Relaxed structures from a DFT study of As on La's site in La2O3 (P-3m1)

They can include metastable forms and reference structures, such as a clean host or a free molecule. Learned potentials proposed many of the starting structures, and made any amorphous part.

A periodic cell (AsLa23O36, charge +2), relaxed in r2SCAN:
60
Lattice="7.8705 0 -6.1266 -3.9353 6.8161 -6.1266 3.9353 6.8161 6.1266" pbc="T T T"
O 5.901 5.855 -8.457
O 1.913 5.847 -8.319
O 3.939 9.093 -8.297
La 3.923 4.586 -7.645
La 5.936 7.88 -7.383
La 1.892 7.96 -7.386
O 5.66 3.769 -6.27
O 7.677 13.238 -6.272
O 2.044 3.461 -6.11
O 7.77 6.688 -6.072
O 3.983 6.851 -6.116
O -0.061 6.967 -6.075
O 1.974 10.16 -6.118
O 5.852 10.247 -6.112
La 3.957 2.365 -4.712
La -2.059 5.649 -4.713
La 5.901 5.61 -4.607
La -0.056 9.123 -4.607
La 5.966 12.528 -4.606
La 1.925 5.657 -4.54
La 3.938 9.087 -4.517
La 7.914 9.062 -4.541
O 6.415 1.475 -4.25
O 7.916 3.929 -4.262
O -2.516 8.22 -4.252
O -0.077 4.543 -4.008
As 7.873 2.271 -3.901
O 3.917 4.577 -3.922
O 5.904 7.932 -3.943
O 1.956 7.961 -3.946
O 7.856 11.326 -3.923
O 3.951 11.369 -3.948
O 4.089 2.187 -2.333
O 9.688 5.587 -2.333
O 0 2.272 -2.161
O 6.081 5.643 -2.193
O -0.116 8.952 -2.194
O 1.904 5.68 -2.14
O 7.905 9.033 -2.143
O 3.939 9.091 -2.09
O 1.997 12.552 -2.146
La 2.016 1.238 -1.52
La -0.112 4.536 -1.518
La 3.981 4.535 -1.518
La 1.944 7.932 -1.523
La 5.935 7.939 -1.522
La 9.902 7.857 -1.521
La -0.029 11.326 -1.52
La 3.93 11.396 -1.524
La 7.919 4.608 -1.252
O 2.406 3.434 -0.143
O 3.945 6.727 0.012
O 1.886 10.263 0.012
O 8.036 6.794 0.052
La 2.04 5.615 1.416
La 3.935 9.09 1.486
La 5.905 5.73 1.585
O 2.008 7.886 2.116
O 5.938 8.02 2.117
O 3.974 4.544 2.202

A periodic cell (AsLa23O36), relaxed in r2SCAN:
60
Lattice="7.8705 0 -6.1266 -3.9353 6.8161 -6.1266 3.9353 6.8161 6.1266" pbc="T T T"
O 5.347 8.258 -9.995
O 5.946 5.788 -8.391
O 1.898 5.8 -8.309
La 3.929 4.55 -7.625
La 5.881 7.909 -7.516
La 1.942 7.995 -7.521
O 3.936 9.086 -7.298
O 5.659 3.602 -6.227
O 3.994 6.528 -6.023
O 7.827 6.582 -6.036
O -0.181 6.969 -6.04
O 6.124 10.414 -6.022
As 7.875 2.272 -4.664
La 3.937 9.086 -4.675
La 4.009 2.289 -4.645
La 5.888 5.578 -4.621
La -2.015 5.736 -4.647
La 1.98 5.654 -4.601
La 7.884 9.11 -4.601
La -0.076 9.152 -4.622
La 6 12.528 -4.623
O -0.045 4.544 -4.026
O 5.885 7.939 -4.029
O 1.97 7.974 -4.032
O 3.953 11.346 -4.033
O 6.448 1.471 -3.871
O 7.896 3.908 -3.873
O 3.911 4.504 -3.891
O 7.92 11.355 -3.89
O 4.006 2.182 -2.264
O 9.728 5.666 -2.264
O 0 2.273 -2.228
O 1.911 5.701 -2.206
O 6.045 5.677 -2.177
O -0.067 8.967 -2.178
O 7.881 9.027 -2.205
O 3.935 9.087 -2.169
O 2.016 12.535 -2.208
La 1.974 7.935 -1.562
La 5.913 7.964 -1.561
La 3.921 11.362 -1.564
La 1.968 1.177 -1.534
La -0.035 4.523 -1.532
La 3.944 4.545 -1.499
La 9.876 7.931 -1.534
La -0.002 11.353 -1.496
La 7.925 4.543 -1.392
O 2.256 3.529 -0.1
O 3.937 6.783 -0.05
O 1.94 10.239 -0.05
O 5.929 10.241 -0.055
O -0.039 13.324 -0.094
O 5.626 3.502 0.102
O 8.097 6.895 0.088
La 1.946 5.61 1.48
La 5.876 5.681 1.525
La 3.937 9.087 1.463
O 1.988 7.913 2.1
O 5.929 7.992 2.1
O 3.915 4.584 2.237

A periodic cell (AsLa23O36, charge +1, atomic moments summing to 0.8 μB), relaxed in r2SCAN:
60
Lattice="7.8705 0 -6.1266 -3.9353 6.8161 -6.1266 3.9353 6.8161 6.1266" pbc="T T T"
O 5.907 5.774 -8.414
O 3.938 9.087 -8.398
O 1.916 5.796 -8.315
La 3.923 4.559 -7.647
La 5.899 7.905 -7.513
La 1.934 7.978 -7.515
O 5.667 3.694 -6.242
O 3.967 6.889 -6.154
O 2.017 10.155 -6.157
O 5.824 10.214 -6.153
O 7.74 13.28 -6.243
O 2.027 3.454 -6.122
O 7.79 6.705 -6.074
O -0.055 6.941 -6.077
La 3.967 2.351 -4.677
La -2.05 5.666 -4.677
La 5.914 5.622 -4.616
La 1.925 5.675 -4.57
La -0.053 9.108 -4.617
La 3.937 9.087 -4.556
La 7.897 9.051 -4.571
La 5.95 12.531 -4.617
As 7.872 2.271 -4.073
O 6.263 1.374 -4.045
O 7.898 4.115 -4.042
O -0.057 4.542 -3.999
O -2.353 8.14 -4.047
O 3.916 4.587 -3.935
O 5.9 7.933 -3.942
O 1.957 7.963 -3.944
O 7.848 11.318 -3.938
O 3.951 11.366 -3.944
O 4.017 2.222 -2.288
O 9.758 5.635 -2.287
O 0 2.272 -2.164
O 1.908 5.684 -2.156
O 6.032 5.666 -2.184
O -0.075 8.983 -2.186
O 7.9 9.035 -2.158
O 2 12.548 -2.162
O 3.939 9.091 -2.106
La 1.998 1.212 -1.498
La -0.079 4.532 -1.497
La 3.956 4.548 -1.519
La 1.952 7.941 -1.52
La 5.926 7.943 -1.518
La 9.889 7.889 -1.497
La -0.004 11.34 -1.52
La 3.932 11.385 -1.52
La 7.913 4.561 -1.387
O 2.34 3.469 -0.114
O 3.947 6.749 0.002
O 1.902 10.249 0.001
O 8.01 6.799 0.051
La 2.022 5.614 1.451
La 3.936 9.088 1.495
La 5.922 5.722 1.554
O 1.998 7.902 2.125
O 5.931 8.004 2.126
O 3.985 4.541 2.187

A periodic cell (AsLa23O36), relaxed in r2SCAN:
60
Lattice="7.8705 0 -6.1266 -3.9353 6.8161 -6.1266 3.9353 6.8161 6.1266" pbc="T T T"
O 5.917 5.883 -8.451
O 1.923 5.705 -8.244
La 1.868 7.982 -7.678
La 3.973 4.592 -7.643
La 5.904 8.015 -7.561
O 3.877 9.08 -7.411
O 5.793 3.711 -6.33
O 7.896 6.677 -6.069
O -0.16 6.95 -6.068
O 6.152 10.269 -6.139
O 4.077 6.563 -5.984
As 8.382 2.611 -4.896
La -2.004 5.772 -4.69
La 3.989 9.014 -4.716
La 3.941 2.259 -4.594
La 2.015 5.631 -4.641
La 5.923 5.6 -4.648
La 0.067 9.113 -4.628
La 7.909 9.138 -4.593
La 5.968 12.563 -4.585
O 4.002 11.295 -4.086
O -0.043 4.588 -4.034
O 2.021 7.927 -4.039
O 5.95 7.934 -3.999
O 5.821 1.139 -3.881
O 8.072 4.077 -3.903
O 3.957 4.511 -3.906
O -2.299 8.407 -3.942
O 7.914 11.391 -3.927
O 2.045 12.449 -2.256
O 0.012 2.316 -2.204
O 1.957 5.65 -2.197
O 6.008 5.633 -2.196
O 9.784 5.737 -2.184
O 0.026 8.979 -2.228
O 3.964 9.038 -2.199
O 7.904 9.08 -2.151
O 3.835 2.305 -2.13
La 1.911 1.062 -1.567
La -0.095 4.6 -1.591
La 2.004 7.912 -1.557
La 3.945 11.288 -1.572
La 3.979 4.583 -1.525
La 5.968 7.942 -1.547
La 0.008 11.341 -1.52
La 7.938 4.564 -1.39
La 9.901 8.006 -1.447
O 0.096 13.37 -0.168
O 3.892 6.774 -0.026
O 7.9 6.819 -0.016
O 1.98 10.216 -0.037
O 5.881 10.214 0.001
O 5.628 3.526 0.09
O 1.828 3.39 0.166
La 5.909 5.64 1.488
La 2.001 5.754 1.548
La 3.948 9.13 1.48
O 5.894 7.937 2.126
O 3.892 4.565 2.192
O 2.004 7.986 2.194

A periodic cell (AsLa47O72, charge +2), relaxed in r2SCAN:
120
Lattice="-11.8058 -6.8161 0 0 -13.6322 0 -7.8705 0 12.2532" pbc="T T T"
O -5.964 -17.053 0.009
O -7.929 -13.662 0.012
O -5.849 -10.261 0.011
O -9.839 -10.16 0.012
O -3.895 -6.863 0.009
O -1.949 -3.352 0.009
O -11.803 -13.822 0.095
O -3.776 -13.537 0.093
O -8.04 -6.728 0.094
La -9.79 -14.81 1.44
La -3.926 -11.299 1.438
La -9.9 -7.977 1.439
La -2.023 -8.006 1.427
La -7.892 -4.472 1.427
La -1.895 -1.157 1.428
La -5.879 -14.752 1.504
La -11.804 -11.392 1.506
La -7.872 -11.362 1.481
La -5.932 -7.939 1.5
La -3.936 -4.546 1.468
O -11.807 -16.51 1.881
O -1.447 -12.194 1.885
O -10.364 -5.379 1.885
O -9.83 -12.52 2.139
O -5.889 -12.478 2.135
O -7.895 -9.086 2.134
O -5.927 -5.658 2.116
O -1.977 -5.712 2.119
O -3.905 -2.266 2.118
As -11.808 -18.177 2.224
O -7.828 -15.878 2.206
O -11.806 -9.141 2.206
O -3.982 -9.066 2.203
O -13.664 -14.839 3.852
O -9.943 -14.835 3.868
O -5.884 -14.758 3.949
O -7.871 -11.36 3.923
O -3.827 -11.416 3.865
O -5.924 -7.941 3.946
O -13.77 -7.822 3.853
O -9.847 -7.831 3.866
O -7.987 -4.606 3.853
O -3.937 -4.545 3.908
O -11.808 -18.175 3.954
O -11.807 -11.384 3.951
La -13.788 -12.53 4.548
La -5.926 -5.657 4.547
La -3.902 -2.267 4.548
La -7.881 -15.915 4.593
La -9.826 -12.523 4.566
La -5.883 -12.473 4.559
La -11.813 -9.076 4.593
La -7.902 -9.082 4.559
La -3.923 -9.091 4.59
La -13.837 -19.346 4.831
La -11.804 -15.834 4.833
La -9.781 -5.718 4.83
O -15.675 -13.662 6.044
O -13.785 -10.155 6.045
O -5.961 -3.457 6.044
O -15.685 -20.412 6.092
O -13.728 -17.057 6.085
O -9.878 -17.076 6.085
O -11.805 -13.7 6.093
O -7.916 -13.669 6.062
O -9.846 -10.167 6.063
O -5.851 -10.247 6.061
O -11.816 -6.766 6.085
O -7.931 -6.785 6.092
La -15.741 -11.361 7.573
La -11.785 -11.357 7.606
La -7.87 -11.362 7.616
La -5.904 -7.972 7.606
La -5.918 -1.131 7.603
La -15.781 -18.177 7.663
La -13.78 -14.736 7.662
La -9.816 -14.738 7.662
La -13.8 -7.974 7.663
La -9.821 -7.989 7.663
La -7.839 -4.558 7.663
La -11.806 -4.546 7.697
O -13.78 -12.464 8.248
O -15.767 -9.111 8.247
O -5.87 -5.693 8.248
O -15.729 -15.895 8.259
O -11.806 -15.906 8.274
O -9.822 -12.47 8.27
O -5.937 -12.503 8.268
O -11.823 -9.085 8.258
O -7.853 -9.117 8.269
O -13.774 -5.681 8.275
O -9.84 -5.682 8.274
O -7.868 -2.292 8.258
O -15.753 -18.218 10.049
O -17.737 -14.753 10.018
O -9.868 -14.741 10.048
O -11.809 -11.393 10.018
O -17.683 -7.94 10.017
O -9.8 -7.943 10.049
O -13.71 -14.712 10.104
O -15.743 -11.361 10.067
O -7.872 -11.362 10.123
O -13.857 -7.926 10.105
O -7.854 -4.631 10.104
O -11.807 -4.545 10.123
La -15.739 -15.898 10.717
La -11.778 -15.889 10.73
La -17.676 -12.536 10.714
La -13.759 -12.448 10.714
La -15.793 -9.1 10.712
La -11.815 -9.091 10.715
La -13.803 -5.664 10.732
La -9.839 -5.714 10.73
La -7.867 -2.281 10.715
La -17.742 -19.319 10.786
La -9.829 -12.468 10.786
La -7.851 -9.115 10.786
O -17.402 -16.844 12.134
O -10.165 -10.06 12.132
O -7.854 -0.367 12.133

A periodic cell (AsLa47O72), relaxed in r2SCAN:
120
Lattice="-11.8058 -6.8161 0 0 -13.6322 0 -7.8705 0 12.2532" pbc="T T T"
O -7.894 -13.65 0.007
O -9.84 -10.201 0.007
O -5.876 -10.236 0.008
O -3.917 -6.831 0.024
O -5.921 -3.417 0.024
O -1.965 -3.389 0.024
O -11.821 -13.866 0.155
O -3.727 -13.534 0.155
O -8.063 -6.687 0.156
As -11.805 -18.177 1.464
La -9.829 -14.852 1.506
La -5.867 -14.756 1.527
La -11.812 -11.4 1.528
La -7.87 -11.361 1.516
La -3.869 -11.312 1.504
La -1.982 -8.034 1.503
La -9.914 -7.921 1.505
La -5.932 -7.93 1.528
La -7.928 -4.49 1.498
La -3.935 -4.546 1.504
La -1.891 -1.115 1.501
O -9.83 -12.536 2.149
O -5.873 -12.472 2.146
O -7.907 -9.076 2.148
O -7.819 -15.872 2.215
O -11.802 -9.151 2.216
O -3.989 -9.062 2.217
O -5.929 -5.654 2.156
O -1.978 -5.719 2.157
O -3.898 -2.265 2.157
O -13.233 -18.998 2.253
O -11.802 -16.531 2.255
O -10.38 -5.372 2.253
O -13.706 -14.816 3.905
O -9.906 -14.816 3.908
O -3.863 -11.397 3.905
O -13.767 -7.871 3.904
O -9.846 -7.869 3.906
O -7.946 -4.58 3.901
O -3.937 -4.546 3.944
O -5.857 -14.739 3.954
O -11.803 -11.416 3.955
O -7.871 -11.36 3.951
O -5.952 -7.928 3.956
La -7.852 -15.898 4.638
La -13.78 -12.529 4.596
La -9.832 -12.531 4.596
La -5.877 -12.474 4.593
La -11.808 -9.108 4.64
La -7.905 -9.076 4.595
La -3.951 -9.078 4.64
La -5.931 -5.659 4.596
La -3.905 -2.262 4.595
La -13.776 -19.314 4.727
La -11.808 -15.902 4.729
La -9.838 -5.679 4.728
O -11.808 -18.176 5.006
O -15.715 -20.425 6.122
O -11.8 -13.668 6.123
O -7.877 -13.661 6.1
O -13.778 -10.201 6.078
O -9.857 -10.205 6.099
O -5.877 -10.218 6.1
O -7.905 -6.804 6.124
O -3.912 -6.825 6.078
O -5.922 -3.426 6.078
O -14.027 -16.88 6.22
O -11.818 -7.116 6.222
O -9.571 -3.271 6.22
La -15.741 -11.361 7.614
La -7.871 -11.362 7.632
La -11.805 -4.546 7.598
La -15.754 -18.126 7.659
La -13.795 -14.775 7.666
La -9.787 -14.785 7.659
La -11.796 -11.395 7.654
La -13.758 -7.969 7.666
La -9.875 -7.987 7.659
La -5.936 -7.945 7.654
La -7.864 -4.524 7.665
La -5.878 -1.113 7.655
O -11.8 -15.938 8.258
O -13.793 -12.478 8.298
O -9.817 -12.488 8.3
O -5.922 -12.483 8.3
O -15.747 -9.116 8.299
O -7.873 -9.114 8.299
O -13.749 -5.66 8.259
O -9.868 -5.669 8.261
O -5.876 -5.674 8.297
O -15.779 -15.847 8.361
O -11.836 -9.151 8.362
O -7.8 -2.27 8.363
O -15.738 -18.191 10.076
O -9.851 -14.767 10.075
O -17.77 -14.745 10.084
O -13.689 -14.731 10.141
O -15.74 -11.361 10.099
O -11.796 -11.428 10.086
O -7.871 -11.363 10.092
O -17.655 -7.912 10.087
O -13.848 -7.9 10.142
O -9.827 -7.944 10.075
O -7.879 -4.637 10.141
O -11.806 -4.545 10.12
La -11.762 -15.921 10.743
La -9.873 -5.712 10.744
La -13.783 -5.636 10.744
La -17.72 -19.289 10.785
La -15.738 -15.872 10.767
La -17.681 -12.521 10.754
La -13.767 -12.463 10.756
La -9.811 -12.503 10.785
La -15.773 -9.103 10.758
La -11.832 -9.104 10.769
La -7.885 -9.112 10.785
La -7.843 -2.29 10.769
O -17.41 -16.869 12.21
O -10.132 -10.053 12.21
O -7.871 -0.344 12.211

A periodic cell (AsLa47O72, charge +1, atomic moments summing to 0.8 μB), relaxed in r2SCAN:
120
Lattice="-11.8058 -6.8161 0 0 -13.6322 0 -7.8705 0 12.2532" pbc="T T T"
O -5.944 -17.043 0.004
O -7.904 -13.659 0.008
O -9.845 -10.183 0.007
O -5.864 -10.24 0.009
O -3.913 -6.849 0.005
O -1.951 -3.373 0.004
O -11.803 -13.784 0.073
O -3.809 -13.553 0.074
O -8.005 -6.745 0.074
La -9.805 -14.82 1.465
La -5.882 -14.756 1.507
La -11.804 -11.386 1.507
La -7.87 -11.361 1.493
La -3.909 -11.305 1.465
La -9.9 -7.958 1.464
La -1.997 -8.008 1.461
La -5.926 -7.942 1.507
La -7.907 -4.493 1.461
La -3.936 -4.544 1.485
La -1.907 -1.132 1.46
As -11.808 -18.175 2.064
O -11.801 -16.328 2.095
O -9.833 -12.524 2.141
O -5.881 -12.479 2.14
O -1.603 -12.278 2.094
O -7.898 -9.08 2.14
O -5.923 -5.663 2.134
O -1.973 -5.705 2.135
O -10.212 -5.473 2.093
O -3.909 -2.265 2.135
O -7.834 -15.886 2.21
O -11.809 -9.131 2.209
O -3.972 -9.065 2.21
O -11.807 -18.175 3.866
O -13.711 -14.806 3.897
O -9.894 -14.805 3.902
O -7.871 -11.36 3.929
O -3.876 -11.389 3.901
O -13.773 -7.877 3.897
O -9.845 -7.886 3.9
O -7.938 -4.581 3.897
O -3.937 -4.544 3.922
O -5.887 -14.758 3.954
O -11.807 -11.38 3.954
O -5.923 -7.942 3.953
La -7.868 -15.91 4.606
La -13.785 -12.515 4.574
La -9.83 -12.515 4.581
La -5.89 -12.48 4.581
La -11.813 -9.088 4.606
La -7.893 -9.085 4.581
La -3.934 -9.082 4.606
La -5.917 -5.662 4.574
La -3.915 -2.27 4.575
La -13.8 -19.322 4.721
La -11.803 -15.875 4.723
La -9.818 -5.697 4.723
O -15.698 -20.415 6.106
O -13.706 -17.074 6.075
O -9.903 -17.083 6.074
O -11.801 -13.685 6.106
O -7.897 -13.648 6.083
O -13.785 -10.182 6.066
O -9.84 -10.193 6.081
O -5.877 -10.241 6.082
O -7.92 -6.795 6.106
O -3.896 -6.829 6.066
O -11.811 -6.74 6.074
O -5.936 -3.438 6.066
La -15.742 -11.36 7.59
La -11.792 -11.352 7.617
La -7.872 -11.361 7.63
La -5.904 -7.97 7.617
La -5.919 -1.128 7.619
La -15.764 -18.19 7.652
La -13.767 -14.745 7.651
La -9.84 -14.744 7.652
La -13.799 -7.956 7.652
La -9.816 -7.966 7.652
La -7.855 -4.564 7.652
La -11.807 -4.545 7.674
O -15.723 -15.902 8.251
O -11.809 -15.908 8.29
O -13.777 -12.472 8.257
O -9.829 -12.477 8.281
O -5.926 -12.498 8.283
O -15.761 -9.102 8.258
O -11.818 -9.073 8.251
O -7.859 -9.109 8.28
O -13.772 -5.68 8.291
O -9.841 -5.678 8.29
O -5.882 -5.69 8.258
O -7.879 -2.29 8.251
O -17.73 -14.758 10.032
O -9.867 -14.745 10.049
O -11.806 -11.382 10.032
O -17.692 -7.941 10.034
O -9.806 -7.941 10.049
O -15.751 -18.211 10.05
O -13.719 -14.72 10.095
O -15.742 -11.359 10.073
O -7.873 -11.361 10.12
O -13.844 -7.928 10.096
O -7.858 -4.616 10.095
O -11.808 -4.545 10.118
La -15.737 -15.902 10.722
La -11.786 -15.895 10.742
La -17.683 -12.527 10.721
La -13.761 -12.458 10.721
La -15.782 -9.095 10.721
La -11.81 -9.084 10.722
La -13.795 -5.667 10.742
La -9.841 -5.704 10.74
La -7.875 -2.278 10.723
La -17.733 -19.308 10.79
La -9.825 -12.48 10.788
La -7.865 -9.11 10.787
O -17.416 -16.878 12.159
O -10.125 -10.051 12.158
O -7.879 -0.334 12.158

A periodic cell (AsLa23O36), relaxed in r2SCAN:
60
Lattice="7.8705 0 -6.1266 -3.9353 6.8161 -6.1266 3.9353 6.8161 6.1266" pbc="T T T"
O 3.935 9.179 -8.528
O 1.92 5.748 -8.324
O 5.918 5.723 -8.329
La 3.927 4.548 -7.632
La 5.891 7.931 -7.556
La 1.978 7.968 -7.579
O 5.66 3.593 -6.22
O 3.906 6.965 -6.213
O 2 10.123 -6.158
O 5.834 10.19 -6.158
O 1.982 3.445 -6.121
O -0.057 6.885 -6.079
O 7.81 6.863 -6.146
La 3.991 2.32 -4.655
La -2.031 5.644 -4.638
La 1.915 5.673 -4.554
La 5.932 5.658 -4.572
La 7.871 9.039 -4.564
La -0.063 9.099 -4.63
La 3.907 9.112 -4.591
La 5.946 12.477 -4.643
As 7.886 2.134 -4.202
O 6.299 1.193 -4.038
O -2.347 7.994 -4.001
O 3.947 11.38 -3.975
O -0.034 4.539 -3.938
O 3.911 4.582 -3.942
O 7.895 4.693 -3.92
O 1.938 7.949 -3.945
O 5.868 7.948 -3.937
O 7.853 11.308 -3.929
O 4.026 2.215 -2.287
O 9.87 5.708 -2.174
O -0.084 9.024 -2.227
O 2.015 12.538 -2.211
O 0.013 2.284 -2.128
O 1.913 5.681 -2.131
O 5.931 5.713 -2.09
O 7.874 9.048 -2.146
O 3.909 9.115 -2.142
La 1.984 1.177 -1.482
La 3.932 4.526 -1.51
La 7.916 4.624 -1.532
La 1.927 7.951 -1.515
La 5.878 7.987 -1.5
La 0.034 11.364 -1.533
La 3.929 11.386 -1.532
La -0.047 4.528 -1.434
La 9.884 7.963 -1.442
O 2.305 3.432 -0.11
O 0.032 13.324 -0.097
O 3.939 6.86 0.013
O 1.923 10.234 -0.01
O 7.994 6.857 0.083
La 2.002 5.672 1.519
La 5.927 5.729 1.517
La 3.938 9.087 1.528
O 5.931 8.001 2.142
O 3.99 4.546 2.156
O 1.985 7.952 2.191

A periodic cell (AsLa23O36), relaxed in r2SCAN:
60
Lattice="7.8705 0 -6.1266 -3.9353 6.8161 -6.1266 3.9353 6.8161 6.1266" pbc="T T T"
O 3.928 9.065 -8.516
O 5.913 5.721 -8.372
O 1.927 5.736 -8.298
La 3.934 4.534 -7.648
La 5.892 7.917 -7.601
La 1.941 7.964 -7.611
O 5.665 3.622 -6.228
O 3.952 6.902 -6.187
O 2.064 10.159 -6.199
O 5.807 10.155 -6.205
O 1.974 3.42 -6.142
O 7.84 6.707 -6.08
O -0.06 6.879 -6.085
La 3.978 2.314 -4.632
La 5.931 5.613 -4.616
La -2.028 5.689 -4.644
La 1.923 5.675 -4.594
La 7.896 9.039 -4.588
La -0.055 9.085 -4.615
La 3.944 9.075 -4.6
La 5.939 12.549 -4.606
As 7.886 2.283 -4.214
O 6.067 1.252 -3.983
O 7.902 4.239 -3.999
O -0.039 4.531 -3.977
O 3.915 4.582 -3.952
O 5.912 7.919 -3.962
O 1.953 7.956 -3.969
O -2.189 8.083 -4.001
O 7.849 11.312 -3.956
O 3.957 11.36 -3.962
O 3.956 2.24 -2.222
O -0.001 2.26 -2.151
O 1.916 5.683 -2.185
O 5.993 5.665 -2.189
O 9.796 5.652 -2.237
O -0.034 9.004 -2.176
O 7.893 9.031 -2.175
O 3.94 9.075 -2.152
O 2.002 12.526 -2.176
La 1.967 1.171 -1.47
La -0.038 4.512 -1.475
La 3.935 4.548 -1.521
La 7.9 4.535 -1.458
La 1.967 7.935 -1.526
La 5.918 7.937 -1.523
La 9.878 7.913 -1.469
La 0.005 11.346 -1.518
La 3.933 11.356 -1.522
O 2.26 3.524 -0.105
O -0.058 13.31 -0.103
O 3.952 6.78 -0.016
O 7.951 6.806 0.029
O 1.944 10.209 -0.014
La 1.997 5.61 1.482
La 5.932 5.709 1.539
La 3.938 9.08 1.508
O 3.989 4.529 2.174
O 1.99 7.91 2.154
O 5.921 7.978 2.154

A periodic cell (AsLa23O36, charge +2), relaxed in HSE06:
60
Lattice="7.8705 0 -6.1266 -3.9353 6.8161 -6.1266 3.9353 6.8161 6.1266" pbc="T T T"
O 5.9 5.859 -8.462
O 1.91 5.851 -8.324
O 3.938 9.092 -8.303
La 3.925 4.587 -7.646
La 5.937 7.88 -7.381
La 1.892 7.961 -7.38
O 5.646 3.791 -6.273
O 7.666 13.219 -6.274
O 2.047 3.463 -6.111
O 7.757 6.685 -6.07
O 3.983 6.865 -6.119
O -0.055 6.979 -6.071
O 1.986 10.158 -6.119
O 5.84 10.239 -6.117
La 3.953 2.372 -4.707
La -2.06 5.642 -4.705
La 5.892 5.61 -4.599
La -0.052 9.133 -4.599
La 5.971 12.518 -4.6
La 1.922 5.658 -4.53
La 3.936 9.087 -4.517
La 7.912 9.057 -4.53
O 6.428 1.483 -4.252
O 7.913 3.915 -4.262
O -2.53 8.229 -4.255
O -0.076 4.537 -4.005
As 7.872 2.272 -3.895
O 3.908 4.577 -3.92
O 5.901 7.934 -3.945
O 1.956 7.961 -3.947
O 7.857 11.319 -3.92
O 3.951 11.366 -3.949
O 4.094 2.186 -2.337
O 9.685 5.586 -2.336
O 0.002 2.272 -2.153
O 6.082 5.644 -2.195
O -0.117 8.953 -2.196
O 1.899 5.683 -2.145
O 7.901 9.027 -2.146
O 3.936 9.088 -2.1
O 2.007 12.554 -2.146
La 2.033 1.24 -1.529
La -0.121 4.545 -1.529
La 3.979 4.533 -1.519
La 9.898 7.847 -1.53
La 1.941 7.937 -1.537
La 5.931 7.934 -1.536
La -0.029 11.329 -1.517
La 3.937 11.392 -1.537
La 7.917 4.61 -1.248
O 2.431 3.435 -0.149
O 3.948 6.721 0.013
O 1.882 10.262 0.015
O 8.044 6.786 0.056
La 2.047 5.615 1.42
La 3.937 9.086 1.498
La 5.909 5.732 1.598
O 2.012 7.885 2.121
O 5.94 8.021 2.122
O 3.979 4.551 2.207

A periodic cell (AsLa23O36, charge +1, net moment 1 μB), relaxed in HSE06:
60
Lattice="7.8705 0 -6.1266 -3.9353 6.8161 -6.1266 3.9353 6.8161 6.1266" pbc="T T T"
O 5.905 5.777 -8.417
O 3.938 9.088 -8.386
O 1.916 5.796 -8.314
La 3.928 4.557 -7.645
La 5.899 7.908 -7.519
La 1.935 7.979 -7.52
O 5.654 3.709 -6.243
O 3.969 6.897 -6.157
O 2.022 10.152 -6.159
O 5.816 10.212 -6.157
O 7.735 13.265 -6.244
O 2.028 3.453 -6.125
O 7.785 6.694 -6.071
O -0.061 6.95 -6.072
La 3.967 2.358 -4.671
La -2.057 5.662 -4.671
La 5.91 5.621 -4.607
La 1.919 5.677 -4.563
La 7.898 9.045 -4.563
La -0.052 9.112 -4.608
La 3.936 9.087 -4.559
La 5.952 12.528 -4.609
As 7.872 2.272 -4.05
O 6.273 1.378 -4.034
O 7.898 4.105 -4.033
O -0.059 4.539 -4
O -2.36 8.148 -4.035
O 3.908 4.59 -3.933
O 5.9 7.935 -3.946
O 1.957 7.962 -3.947
O 7.846 11.311 -3.934
O 3.952 11.364 -3.947
O 4.02 2.223 -2.291
O 9.756 5.632 -2.291
O 0.002 2.272 -2.161
O 1.904 5.686 -2.164
O 6.03 5.668 -2.184
O -0.073 8.985 -2.186
O 7.898 9.03 -2.164
O 2.007 12.55 -2.165
O 3.936 9.088 -2.118
La 2.008 1.214 -1.511
La -0.086 4.538 -1.512
La 3.951 4.545 -1.518
La 1.951 7.941 -1.535
La 5.922 7.941 -1.534
La 9.887 7.88 -1.511
La -0.004 11.346 -1.518
La 3.936 11.382 -1.534
La 7.912 4.561 -1.394
O 2.355 3.472 -0.116
O 3.947 6.744 0
O 1.901 10.25 -0.001
O 8.022 6.803 0.054
La 2.029 5.611 1.456
La 3.937 9.086 1.502
La 5.928 5.724 1.564
O 2.003 7.901 2.126
O 5.932 8.005 2.127
O 3.991 4.545 2.193

A periodic cell (AsLa23O36), relaxed in HSE06:
60
Lattice="7.8705 0 -6.1266 -3.9353 6.8161 -6.1266 3.9353 6.8161 6.1266" pbc="T T T"
O 5.346 8.258 -10.001
O 5.942 5.788 -8.394
O 1.901 5.794 -8.317
La 3.929 4.546 -7.618
La 5.881 7.917 -7.538
La 1.949 7.993 -7.537
O 3.936 9.089 -7.284
O 1.999 3.425 -6.173
O 5.631 3.616 -6.231
O 3.994 6.518 -6.024
O 7.817 6.566 -6.028
O -0.19 6.985 -6.028
O 6.134 10.422 -6.025
As 7.871 2.272 -4.657
La 3.938 9.089 -4.672
La 4.002 2.288 -4.64
La 5.866 5.583 -4.624
La -2.015 5.727 -4.641
La 1.978 5.656 -4.591
La 7.885 9.108 -4.591
La -0.064 9.165 -4.625
La 6.008 12.51 -4.626
O -0.042 4.541 -4.017
O 5.878 7.946 -4.033
O 1.978 7.975 -4.036
O 3.954 11.342 -4.035
O 6.446 1.467 -3.873
O 7.886 3.909 -3.873
O 3.904 4.504 -3.886
O 7.921 11.35 -3.884
O 4.009 2.185 -2.267
O 9.727 5.658 -2.267
O 0.002 2.271 -2.21
O 1.911 5.712 -2.208
O 6.036 5.686 -2.187
O -0.058 8.973 -2.19
O 7.873 9.021 -2.205
O 3.935 9.089 -2.18
O 2.025 12.529 -2.207
La 1.977 7.945 -1.578
La 5.903 7.963 -1.577
La 3.932 11.357 -1.578
La 1.984 1.171 -1.536
La -0.039 4.538 -1.535
La 3.943 4.549 -1.493
La 9.866 7.919 -1.538
La 0.001 11.352 -1.491
La 7.916 4.541 -1.409
O 2.285 3.542 -0.104
O -0.041 13.287 -0.103
O 3.934 6.78 -0.046
O 1.941 10.243 -0.047
O 5.616 3.507 0.102
O 8.116 6.896 0.098
La 1.949 5.614 1.486
La 5.879 5.683 1.535
La 3.938 9.086 1.481
O 1.991 7.915 2.109
O 5.926 7.989 2.11
O 3.919 4.588 2.241
